Relaxed structures: Ga3AlPAs3

A uniaxial stress strained Ga3AlPAs3 along [010]. Positive strain is tensile. Indices refer to the conventional cell of the ordered crystal (Amm2). The atoms and the rest of the lattice relaxed, so that the only stress is the imposed one.

Ga3AlPAs3 (Amm2), -1.6% uniaxial strain along [010], relaxed in PBE (VASP):
{"group": "Amm2", "cell": {"a": 4.023, "b": 7.911, "c": 11.432}, "sites": [["Al", "2a", 0, 0, 0.0006], ["As", "2b", 0.5, 0, 0.1239], ["As", "4d", 0, 0.2496, 0.8747], ["Ga", "2a", 0, 0, 0.5052], ["Ga", "4e", 0.5, 0.245, 0.7482], ["P", "2b", 0.5, 0, 0.6246]]}

Ga3AlPAs3 (Amm2), -0.8% uniaxial strain along [010], relaxed in PBE (VASP):
{"group": "Amm2", "cell": {"a": 4.023, "b": 7.975, "c": 11.395}, "sites": [["Al", "2a", 0, 0, 0.0004], ["As", "2b", 0.5, 0, 0.1242], ["As", "4d", 0, 0.2495, 0.875], ["Ga", "2a", 0, 0, 0.5049], ["Ga", "4e", 0.5, 0.2449, 0.7479], ["P", "2b", 0.5, 0, 0.6247]]}

Ga3AlPAs3 (Amm2), +0.8% uniaxial strain along [010], relaxed in PBE (VASP):
{"group": "Amm2", "cell": {"a": 4.021, "b": 8.104, "c": 11.318}, "sites": [["Al", "2a", 0, 0, 0.9999], ["As", "2b", 0.5, 0, 0.1248], ["As", "4d", 0, 0.2494, 0.8756], ["Ga", "2a", 0, 0, 0.5042], ["Ga", "4e", 0.5, 0.2448, 0.7474], ["P", "2b", 0.5, 0, 0.625]]}

Ga3AlPAs3 (Amm2), +1.6% uniaxial strain along [010], relaxed in PBE (VASP):
{"group": "Amm2", "cell": {"a": 4.021, "b": 8.168, "c": 11.278}, "sites": [["Al", "2a", 0, 0, 0.9997], ["As", "2b", 0.5, 0, 0.1251], ["As", "4d", 0, 0.2493, 0.8759], ["Ga", "2a", 0, 0, 0.504], ["Ga", "4e", 0.5, 0.2447, 0.7472], ["P", "2b", 0.5, 0, 0.6252]]}

Ga3AlPAs3 (Amm2), +1.6% uniaxial strain along [010], other dimensions held, relaxed in PBE (VASP):
{"group": "Amm2", "cell": {"a": 4.022, "b": 8.168, "c": 11.356}, "sites": [["Al", "2a", 0, 0, 0.9996], ["As", "2b", 0.5, 0, 0.125], ["As", "4d", 0, 0.2493, 0.8758], ["Ga", "2a", 0, 0, 0.504], ["Ga", "4e", 0.5, 0.2448, 0.7472], ["P", "2b", 0.5, 0, 0.6252]]}
